Trigonal VHf3S4Te4 from first principles

VHf3S4Te4 was modelled from VSn3S4Te4 (P3m1; itself made from SnS2 by substitution) by replacing Sn by Hf.

We optimised the atoms and lattice with plane-wave r2SCAN+rVV10 in our DFT code, keeping the symmetry. We then ran the hybrid HSE06 (our DFT code) on the result.

Computing times, on virtual CPUs of a shared AMD EPYC server
Method | k-points | One run
r2SCAN+rVV10 (our DFT code) | 9×9×1 | 70 s on 2 CPUs
r2SCAN+rVV10 (VASP) | 9×9×1 | not given
rMS-RPBEl (VASP) | 9×9×1 | not given
TPSS (VASP) | 9×9×1 | not given
HSE06 (our DFT code) | 9×9×1 | 91 s on 12 CPUs
PBEsol+DMFT (w2dynamics) | 10×10×2 | not given
One run is the wall time to compute the 12-atom cell from scratch, at fixed geometry with those k-points, plus any analysis of its bands, orbitals and charges, which differs between methods. DMFT's k-points and times are for primitive cells, which can have fewer atoms, and one run covers its bands and all the iterations of its loop.

r2SCAN+rVV10 tends to overstate a metal's moments. The formation energy's elemental references include the S8 molecule. HSE06 tends to make a metal's bands too wide and its moments too large, so a GGA is often nearer to measurement. The density of states is a broadened average over interpolated bands, and can be 20% or more from the value at the Fermi level itself. Bulk VHf3S4Te4 was computed with parallel spins. At its relaxed geometry under rVV10, the lower of two antiparallel starts ends within 15 meV per magnetic atom, so the true order is left open.

data_VHf3S4Te4
_symmetry_space_group_name_H-M 'P3m1'
_symmetry_Int_Tables_number 156
_cell_length_a 3.723
_cell_length_b 3.723
_cell_length_c 25.738
_cell_angle_alpha 90
_cell_angle_beta 90
_cell_angle_gamma 120
loop_
_atom_site_label
_atom_site_fract_x
_atom_site_fract_y
_atom_site_fract_z
S1 0 0 0.9909
S2 0.6667 0.3333 0.8719
S3 0 0 0.5092
S4 0 0 0.7632
V1 0.3333 0.6667 0.3145
Hf1 0.6667 0.3333 0.0421
Hf2 0.3333 0.6667 0.8177
Hf3 0.6667 0.3333 0.5605
Te1 0.6667 0.3333 0.3796
Te2 0.3333 0.6667 0.1163
Te3 0 0 0.2494
Te4 0.3333 0.6667 0.6347

Property | Method and value
Formation energy (eV/atom) | r2SCAN+rVV10 gives −1.271
Spin moment per atom (μB) | r2SCAN+rVV10 gives 0.10, HSE06 gives 0.14
Volume per atom (Å³) | r2SCAN+rVV10 gives 25.74
Density of states within 0.4 eV of E_F (states/eV per atom) | r2SCAN+rVV10 gives 0.32, HSE06 gives 0.17

It has no band gap in r2SCAN+rVV10, and the states at the Fermi level are mainly V d and Hf d. It has none in HSE06 either. Dynamical mean-field theory (PBEsol+DMFT in w2dynamics; U = 4.9 eV and J = 0.64 eV on V d; a static U of 3 eV on S p and 2 eV on Te p) describes the paramagnet at 600 K. Such results depend on U and J, and some true Mott insulators stay metals. The paramagnet is a metal whose quasiparticles are damped, so its mass enhancement is rough. It has a mass enhancement of 2.4 and unscreened d moments of up to 1.5 μB.